Crystal record: AgCu2Al3 (Fmm2)

AgCu2Al3 was modelled from IrCu2Al3 (Fmm2; itself made from Al2Cu by substitution) by replacing Ir by Ag.

The geometry is from r2SCAN (VASP, 500 eV cutoff) under symmetry constraints. Values from the machine-learned potential PET-OMat-S follow a separate relaxation.

Computing times, on virtual CPUs of a shared Intel Xeon server
Method | k-points | One run
r2SCAN (VASP) | 11×11×11 | not given
r2SCAN (GPAW) | 11×11×11 | 7.2 min on 8 CPUs
PET-OMat-S | n/a | under 1 s on 1 CPU
One run is the wall time to compute the 6-atom cell from scratch, at fixed geometry with those k-points, plus any analysis of its bands, orbitals and charges, which differs between methods.

A machine-learned potential finds that this structure, once disturbed, distorts and gains at least 9 meV per atom. The density of states is a broadened average over interpolated bands, and can be 20% or more from the value at the Fermi level itself.

The crystal is orthorhombic (Fmm2). Its primitive cell in extended XYZ format, in Å:
6
Lattice="0 4.4491 4.2054 2.3633 0 4.2054 2.3633 4.4491 0" pbc="T T T"
Al 2.363 1.394 4.132
Al 2.363 4.449 5.708
Al 2.363 7.504 4.132
Cu 1.182 2.225 2.004
Cu 3.545 6.674 6.209
Ag 2.363 4.449 3.047

At 0 K, PET-OMat-S finds almost no stiffness against one strain.

Property | Method and value
Formation energy (eV/atom) | r2SCAN gives −0.068, PET-OMat-S gives −0.081
Volume per atom (Å³) | r2SCAN gives 14.74, PET-OMat-S gives 15.22
Density of states at E_F (states/eV per atom) | r2SCAN gives 0.29

It has no band gap in r2SCAN.